Relaxed structures: Ti2RhSi2

One point defect at a time was put into Ti2RhSi2: Rh vacancy; Si-on-Rh antisite. The perfect cell has 30 atoms. Its lattice was held, and the atoms relaxed.

A neutral Rh vacancy in Ti2RhSi2 (P4/mbm), 30-atom cell, relaxed in r2SCAN:
{"group": "P4/m", "cell": {"a": 6.108, "c": 11.675}, "sites": [["Rh", "1c", 0.5, 0.5, 0], ["Rh", "2g", 0, 0, 0.3265], ["Rh", "2h", 0.5, 0.5, 0.3325], ["Si", "4j", 0.1293, 0.3479, 0], ["Si", "8l", 0.1373, 0.3623, 0.3329], ["Ti", "4k", 0.1618, 0.6626, 0.5], ["Ti", "8l", 0.1695, 0.6603, 0.1641]]}

A neutral Rh vacancy in Ti2RhSi2 (P4/mbm), 30-atom cell, relaxed in PBEsol:
{"group": "P4/m", "cell": {"a": 6.091, "c": 11.569}, "sites": [["Rh", "1c", 0.5, 0.5, 0], ["Rh", "2g", 0, 0, 0.327], ["Rh", "2h", 0.5, 0.5, 0.3325], ["Si", "4j", 0.1291, 0.3461, 0], ["Si", "8l", 0.1376, 0.3618, 0.3329], ["Ti", "4k", 0.1622, 0.6628, 0.5], ["Ti", "8l", 0.1694, 0.6597, 0.1644]]}

A neutral Si-on-Rh antisite in Ti2RhSi2 (P4/mbm), 30-atom cell, relaxed in r2SCAN:
{"group": "P4/m", "cell": {"a": 6.108, "c": 11.675}, "sites": [["Rh", "1c", 0.5, 0.5, 0], ["Rh", "2g", 0, 0, 0.3305], ["Rh", "2h", 0.5, 0.5, 0.3269], ["Si", "1a", 0, 0, 0], ["Si", "4j", 0.1417, 0.3758, 0], ["Si", "8l", 0.138, 0.3636, 0.3323], ["Ti", "4k", 0.1622, 0.6627, 0.5], ["Ti", "8l", 0.1595, 0.674, 0.162]]}

A neutral Si-on-Rh antisite in Ti2RhSi2 (P4/mbm), 30-atom cell, relaxed in PBEsol:
{"group": "P4/m", "cell": {"a": 6.091, "c": 11.569}, "sites": [["Rh", "1c", 0.5, 0.5, 0], ["Rh", "2g", 0, 0, 0.3306], ["Rh", "2h", 0.5, 0.5, 0.3269], ["Si", "1a", 0, 0, 0], ["Si", "4j", 0.1421, 0.3754, 0], ["Si", "8l", 0.1382, 0.3633, 0.3324], ["Ti", "4k", 0.1626, 0.663, 0.5], ["Ti", "8l", 0.1601, 0.6734, 0.1625]]}
